Relaxed structures: LiInSe2

In LiInSe2, a fraction x of the In atoms was replaced by Al. Every composition used one cell of 8 atoms with 2 of these sites, and the atoms and the lattice relaxed.

LiAlSe2 (I-42d), relaxed in PBEsol (GPAW):
{"group": "I-42d", "cell": {"a": 5.88, "c": 10.692}, "sites": [["Al", "4b", 0, 0, 0.5], ["Li", "4a", 0, 0, 0], ["Se", "8d", 0.2286, 0.25, 0.625]]}
